Pb3Zn2S4Se (R3m)

This crystal was derived from Pb3Sn2S4Se (R3m; itself made from PbS by substitution) by replacing Sn by Zn.

The geometry is from PBE (VASP, 450 eV cutoff) under symmetry constraints. Values from the machine-learned potential MACE-MPA-0 follow a separate relaxation.

Computing times, on virtual CPUs of a shared server
Method | k-points | One run
PBE (VASP) | 8×8×2 | 3.6 min on 2 CPUs
MACE-MPA-0 | n/a | under 1 s on 1 CPU
One run is the wall time to compute the 10-atom cell from scratch, at fixed geometry with those k-points, plus any analysis of its bands, orbitals and charges, which differs between methods.

An atom moved by 1.2 Å as the cell relaxed, so its bonds may not be those that it was built with. The cell's proportions changed by 32% as it relaxed. Spin-orbit coupling is left out of the properties listed below, though the crystal holds Pb. The formation energy's elemental references include the S8 molecule.

Property | PBE | MACE-MPA-0
Band gap (eV) | 1.04 | n/a
Formation energy (eV/atom) | −0.567 | −0.565
Volume per atom (Å³) | 25.87 | 25.91
Bulk modulus (GPa) | n/a | 42
Harmonic-mean electron mass (m_e) | 0.268 | n/a

In PBE the gap is nearly direct; the valence edge is mainly S p and Pb s; the conduction edge is mainly Zn s, S s and Pb p. Local-orbital PBEsol in the program CP2K disagrees on the band gap, giving 0.73 eV.

At 0 K, MACE-MPA-0 finds no imaginary vibration in a supercell of 40 atoms.

The crystal is trigonal (R3m). Its primitive cell in POSCAR format:
Pb3Zn2S4Se
1.0
-4.0701 0.0163 0.4803
-2.0209 -3.533 0.4803
0.054 0.0312 17.942
S Se Zn Pb
4 1 2 3
Direct
0.3287 0.3287 0.9139
0.0648 0.0648 0.7057
0.1985 0.1985 0.3045
0.5897 0.5897 0.1308
0.4586 0.4586 0.5241
0.1086 0.1086 0.5741
0.2424 0.2424 0.1727
0.9669 0.9669 0.9993
0.704 0.704 0.788
0.8378 0.8378 0.3866